Crystal record: IrCoPtAl (P4mm)

The starting structure is that of PtAl (Pm-3m), with 1/2 of the Al replaced by Co and 1/2 of the Pt replaced by Ir in one ordered arrangement.

How was it computed?
PBE: plane-wave DFT (VASP), gave the structure
MACE-MPA-0: machine-learned potential, relaxed for itself

Computing times, on virtual CPUs of a shared server
Method | k-points | One run
PBE (VASP) | 12×12×5 | 2.1 min on 1 CPU
r2SCAN (VASP) | 12×12×5 | 5.2 min on 2 CPUs
MACE-MPA-0 | n/a | under 1 s on 1 CPU
One run is the wall time to compute the 4-atom cell from scratch, at fixed geometry with those k-points, plus any analysis of its bands, orbitals and charges, which differs between methods.

The plasma energy is the unscreened one, from the bands' slopes on the Fermi surface, which was sampled on a fine grid of its own, and not on the k-mesh. It is not the plasmon's energy, which is shifted by transitions between bands. Among metals that have been measured, Drude fits to optical data mostly come within 10% of such values for simple and noble metals. They are up to about 40% lower for transition metals and their compounds, and lower still for strongly correlated ones. The mean over directions is a root mean square. Spin-orbit coupling can matter with Ir and Pt: in tests on metals with 5d elements, it lowered the plasma energy by 5% typically and 17% at most. Bulk IrCoPtAl was computed with parallel spins. At its relaxed geometry under PBE, the lower of two antiparallel starts ends within 15 meV per magnetic atom, so the true order is left open.

Where are the atoms?
{"space_group": "P4mm (No. 99)", "abc_angstrom": [2.813, 2.813, 6.969], "angles": [90, 90, 90], "sites": [["Al", "1a", 0, 0, 0.5058], ["Co", "1a", 0, 0, 0.9891], ["Ir", "1b", 0.5, 0.5, 0.7493], ["Pt", "1b", 0.5, 0.5, 0.2558]]}

What does the calculation predict?
Property | Method and value
Formation energy (eV/atom) | PBE gives −0.457, MACE-MPA-0 gives −0.443
Spin moment per atom (μB) | PBE gives 0.62
Volume per atom (Å³) | PBE gives 13.78, MACE-MPA-0 gives 13.76
Drude plasma energy (mean over directions), in eV | PBE gives 5.08

It has no band gap in PBE, and the states at the Fermi level are mainly Co d.

What is known of its stability?
At 0 K, MACE-MPA-0 finds a vibration that is very soft or unstable.